Tetragonal W4PBr from first principles

This crystal was derived from Sb4PI (P4mm; itself made from Ta2Se by substitution) by replacing Sb by W, then replacing I by Br.

rev-vdW-DF2: plane-wave DFT (Quantum ESPRESSO), gave the structure

Computing times, on virtual CPUs of a shared server
Method | k-points | One run
rev-vdW-DF2 (Quantum ESPRESSO) | 12×12×4 | 1.8 min on 4 CPUs
r2SCAN+rVV10 (VASP) | 12×12×4 | not given
One run is the wall time to compute the 6-atom cell from scratch, at fixed geometry with those k-points, plus any analysis of its bands, orbitals and charges, which differs between methods.

A machine-learned potential finds that this structure, once disturbed, distorts and gains at least 94 meV per atom. The density of states is a broadened average over interpolated bands, and can be 20% or more from the value at the Fermi level itself. The formation energy's elemental references include the Br2 molecule and orthorhombic P.

The crystal is tetragonal (P4mm). Its primitive cell in POSCAR format:
W4PBr
1.0
3.1762 0 0
0 3.1762 0
0 0 10.4776
P W Br
1 4 1
Direct
0.5 0.5 0.3449
0.5 0.5 0.7903
0 0 0.2363
0 0 0.9362
0.5 0.5 0.0826
0 0 0.6097

Property | rev-vdW-DF2
Formation energy (eV/atom) | 0.098
Volume per atom (Å³) | 17.62
Density of states at E_F (states/eV per atom) | 0.66

It has no band gap in rev-vdW-DF2, and the states at the Fermi level are mainly W d.

In rev-vdW-DF2 it is unstable against its elements.